Trigonal CaHgFe4O8 from first principles

This crystal was modelled from CaZnFe4O8 (R3m; itself made from MgZnFe4O8 by substitution) by replacing Zn by Hg.

Method
PBE: plane-wave DFT (VASP), gave the structure
PBE+U: local-orbital DFT (GPAW; U = 5.0 eV on Cu 3d, U = 4.0 eV on Fe 3d), at the PBE geometry
PET-OMat-S: machine-learned potential, relaxed for itself

Computing times, on virtual CPUs of a shared server
Method | k-points | One run
PBE (VASP) | 7×7×7 | not given
PBE+U (GPAW) | 7×7×7 | 17 min on 4 CPUs
rSCAN (VASP) | 7×7×7 | not given
PET-OMat-S | n/a | under 1 s on 1 CPU
One run is the wall time to compute the 14-atom cell from scratch, at fixed geometry with those k-points, plus any analysis of its bands, orbitals and charges, which differs between methods.

Spin-orbit coupling is left out of the properties listed below, though the crystal holds Hg. Bulk CaHgFe4O8 was computed with one antiparallel order, which can lower its symmetry. At its relaxed geometry under PBE, the parallel order ends about 195 meV per magnetic atom higher, and no other order was tried.

Structure
{"space_group": "R3m (No. 160, hexagonal axes)", "abc_angstrom": [6.007, 6.007, 16.098], "angles": [90, 90, 120], "sites": [["O", "3a", 0, 0, 0.862], ["O", "9b", 0.3686, 0.1843, 0.0655], ["O", "3a", 0, 0, 0.3648], ["O", "9b", 0.172, 0.3439, 0.1952], ["Ca", "3a", 0, 0, 0.6283], ["Fe", "9b", 0.0078, 0.5039, 0.1257], ["Fe", "3a", 0, 0, 0.2426], ["Hg", "3a", 0, 0, 0.9932]]}

Properties
Band gap (eV): PBE gives 0.00, PBE+U gives 0.61
Formation energy (eV/atom): PBE gives −1.291
Spin moment per atom (μB): PBE gives 0.57, PBE+U gives 0.71
Volume per atom (Å³): PBE gives 11.98, PET-OMat-S gives 12.53

It has no band gap in PBE, and the states at the Fermi level are mainly Fe d.

Stability
At 0 K, PET-OMat-S finds no imaginary vibration at the zone centre.